Relaxed structures: BAl5N6

One point defect at a time was put into BAl5N6: N vacancy (site 4 of 4); Al vacancy (site 2 of 3); B vacancy. The perfect cell has 48 atoms. Its lattice was held, and the atoms relaxed.

A neutral N vacancy (site 4 of 4) in BAl5N6 (R3), 48-atom cell, spin-polarized, relaxed in PBE (VASP):
{"group": "R3", "cell": {"a": 10.538, "c": 14.622}, "sites": [["Al", "3a", 0, 0, 0.5066], ["Al", "3a", 0, 0, 0.8319], ["Al", "9b", 0.0007, 0.5001, 0.8289], ["Al", "9b", 0.0014, 0.3285, 0.6671], ["Al", "9b", 0.0016, 0.8387, 0.6652], ["Al", "9b", 0.0019, 0.5014, 0.5052], ["Al", "9b", 0.0053, 0.8382, 0.3347], ["Al", "9b", 0.1701, 0.6739, 0.6689], ["B", "3a", 0, 0, 0.1661], ["B", "9b", 0.1673, 0.8318, 0.4989], ["N", "3a", 0, 0, 0.0521], ["N", "3a", 0, 0, 0.3784], ["N", "9b", 0.0002, 0.4996, 0.6996], ["N", "9b", 0.0036, 0.8537, 0.2028], ["N", "9b", 0.0038, 0.3539, 0.2026], ["N", "9b", 0.0056, 0.503, 0.3783], ["N", "9b", 0.0175, 0.8269, 0.5335], ["N", "9b", 0.1694, 0.8304, 0.3842], ["N", "9b", 0.1707, 0.6883, 0.5383]]}

A neutral Al vacancy (site 2 of 3) in BAl5N6 (R3), 48-atom cell, spin-polarized, relaxed in PBE (VASP):
47
Lattice="0 -6.0843 -4.8738 -5.2692 3.0422 -4.8738 5.2692 3.0422 -4.8738" pbc="T T T"
N -0.013 0.011 -13.896
B -0.038 0.004 -12.227
Al -2.644 -1.511 -12.104
Al 2.619 -1.537 -12.055
Al 0.001 3.041 -12.116
N 1.502 0.029 -11.881
N -0.756 -1.369 -11.674
N -0.829 1.337 -11.676
Al -0.777 -1.513 -9.762
Al -0.856 1.47 -9.769
N 2.664 -1.57 -9.287
N -2.608 -1.519 -9.285
N -0.009 3.045 -9.26
N -0.042 0.001 -9.062
N -0.011 -3.054 -8.988
N -2.607 1.513 -8.983
N 2.708 1.631 -8.864
Al -2.626 -1.505 -7.382
Al 2.61 -1.478 -7.428
Al -0.009 3.034 -7.371
B -0.005 -3.044 -7.334
B -2.619 1.517 -7.319
B 2.631 1.528 -7.286
Al 0.031 0.002 -7.23
N -0.743 -4.411 -6.793
N 1.554 -2.985 -6.79
N -0.823 -1.717 -6.777
N -3.38 0.143 -6.769
N 1.896 0.161 -6.761
N -1.077 1.554 -6.764
N 4.205 1.559 -6.752
N -3.443 2.848 -6.777
N 1.798 2.847 -6.752
Al -0.829 -4.52 -4.885
Al 1.742 -2.997 -4.873
Al -0.897 -1.608 -4.867
Al -3.488 -0.006 -4.856
Al -3.516 2.985 -4.855
Al 1.72 2.995 -4.85
Al 1.816 0.001 -4.846
Al -0.92 1.544 -4.841
Al 4.342 1.56 -4.847
N -0.002 -0.023 -4.387
N 0.026 -3.044 -4.217
N -2.644 1.5 -4.193
N 2.623 1.519 -4.206
Al 0.002 -0.009 -2.492

A neutral B vacancy in BAl5N6 (R3), 48-atom cell, spin-polarized, relaxed in PBE (VASP):
{"group": "R3", "cell": {"a": 10.538, "c": 14.622}, "sites": [["Al", "3a", 0, 0, 0.5044], ["Al", "3a", 0, 0, 0.8318], ["Al", "9b", 0.0004, 0.8298, 0.668], ["Al", "9b", 0.0017, 0.33, 0.6675], ["Al", "9b", 0.0031, 0.5011, 0.5029], ["Al", "9b", 0.0045, 0.8371, 0.3377], ["Al", "9b", 0.1652, 0.6712, 0.6648], ["Al", "9b", 0.1675, 0.339, 0.163], ["B", "9b", 0.1663, 0.3339, 0.4984], ["N", "3a", 0, 0, 0.0214], ["N", "3a", 0, 0, 0.3772], ["N", "3a", 0, 0, 0.7016], ["N", "9b", 0.0002, 0.499, 0.7021], ["N", "9b", 0.0005, 0.5005, 0.3771], ["N", "9b", 0.0026, 0.3535, 0.2033], ["N", "9b", 0.0053, 0.8237, 0.2113], ["N", "9b", 0.0191, 0.8337, 0.5364], ["N", "9b", 0.1658, 0.3343, 0.3862], ["N", "9b", 0.1705, 0.6892, 0.534]]}
